Relaxed structures: Ni3Fe

The outermost plane of Ni on both faces of a (111) film of Ni3Fe was replaced by Co, Pd or Pt. The film has 16 atoms in its cell. They relaxed, at the in-plane lattice that an earlier step gave it.

A (111) film of Ni3Fe, about 8 Å thick, spin-polarized, relaxed in PBEsol (Quantum ESPRESSO):
16
Lattice="4.9319 0 0 -2.466 4.2712 0 0 0 19.0389" pbc="T T F"
Ni 0 1.431 6.529
Fe 2.466 1.424 6.543
Ni -1.226 3.555 6.529
Ni 1.226 3.555 6.529
Ni 1.23 0.71 8.521
Ni 3.702 0.71 8.521
Fe 0 2.847 8.461
Ni 2.466 2.851 8.521
Ni -1.23 2.137 10.517
Ni 1.23 2.137 10.517
Ni 0 4.268 10.517
Fe 0 0 10.578
Ni 0 1.416 12.51
Fe 2.466 1.424 12.496
Ni -1.24 3.563 12.51
Ni 1.24 3.563 12.51

A (111) film of Ni3Fe, about 8 Å thick, with Co for the outermost Ni, spin-polarized, relaxed in PBEsol (Quantum ESPRESSO):
16
Lattice="4.9319 0 0 -2.466 4.2712 0 0 0 18.9842" pbc="T T F"
Co 0 1.419 6.499
Fe 2.466 1.424 6.497
Co -1.237 3.562 6.499
Co 1.237 3.562 6.499
Fe 0 2.847 8.443
Ni 1.239 0.715 8.48
Ni 3.693 0.715 8.48
Ni 2.466 2.841 8.48
Fe 0 0 10.541
Ni 2.466 0.006 10.504
Ni 1.239 2.132 10.504
Ni 3.693 2.132 10.504
Co 0 1.428 12.485
Fe 2.466 1.424 12.487
Co -1.229 3.557 12.485
Co 1.229 3.557 12.485

A (111) film of Ni3Fe, about 8 Å thick, with Pt for the outermost Ni, spin-polarized, relaxed in PBEsol (Quantum ESPRESSO):
16
Lattice="4.9319 0 0 -2.466 4.2712 0 0 0 18.9842" pbc="T T F"
Pt 0 1.425 6.287
Pt -1.232 3.559 6.287
Pt 1.232 3.559 6.287
Fe 2.466 1.424 6.396
Ni 1.237 0.714 8.503
Ni 3.695 0.714 8.503
Fe 0 2.847 8.458
Ni 2.466 2.843 8.503
Fe 0 0 10.526
Ni 2.466 0.005 10.482
Ni 1.237 2.133 10.482
Ni 3.695 2.133 10.482
Fe 2.466 1.424 12.588
Pt 0 1.422 12.697
Pt -1.234 3.56 12.697
Pt 1.234 3.56 12.697
